Crystal record: Ca3Cu6As3Sb2P (P31m)

Ca3Cu6As3Sb2P was modelled from CaMg2AsSb (P3m1) by replacing Mg by Cu, then replacing 33.3% of the Sb by P in an ordered pattern.

Structure relaxed by r2SCAN in the program VASP. Also run on that structure: the hybrid HSE06 (VASP). Relaxed separately: PBEsol (Quantum ESPRESSO).

Computing times, on virtual CPUs of a shared Intel Xeon server
Method | k-points | One run
r2SCAN (VASP) | 5×5×4 | not given
r2SCAN (GPAW) | 5×5×4 | 18 min on 8 CPUs
PBEsol (Quantum ESPRESSO) | 5×5×4 | not given
SCAN (VASP) | 5×5×4 | not given
HSE06 (VASP) | 6×6×6 | not given
One run is the wall time to compute the 15-atom cell from scratch, at fixed geometry with those k-points, plus any analysis of its bands, orbitals and charges, which differs between methods. HSE06 (VASP) takes its exact exchange from every second k-point along each axis.

The formation energy's elemental references include orthorhombic P. HSE06 tends to make a metal's bands too wide and its moments too large, so a GGA is often nearer to measurement. The density of states is a broadened average over interpolated bands, and can be 20% or more from the value at the Fermi level itself.

The crystal is trigonal (P31m). Its primitive cell in POSCAR format:
Ca3Cu6As3Sb2P
1.0
0 7.2176 0
-6.2506 3.6088 0
0 0 6.6917
Cu Ca As P Sb
6 3 3 1 2
Direct
0.3333 0 0.3689
0.6667 0.3333 0.3047
0 0.6667 0.3047
0.3333 0.6998 0.6321
0.6335 0 0.6321
0.0332 0.3002 0.6321
0.0145 0 0.0005
0.3333 0.3189 0.0005
0.6522 0.6811 0.0005
0.3333 0.6654 0.2717
0.6679 0 0.2717
0.9988 0.3346 0.2717
0.3333 0 0.724
0.6667 0.3333 0.6946
0 0.6667 0.6946

Property | Method and value
Formation energy (eV/atom) | r2SCAN gives −0.462, PBEsol gives −0.386
Volume per atom (Å³) | r2SCAN gives 20.13, PBEsol gives 19.48
Density of states within 0.4 eV of E_F (states/eV per atom) | r2SCAN gives 0.55, HSE06 gives 0.43, PBEsol gives 0.52

It has no band gap in r2SCAN. It has none in HSE06 either.

At 0 K, the machine-learned potential MACE-MPA-0 finds almost no stiffness against one strain.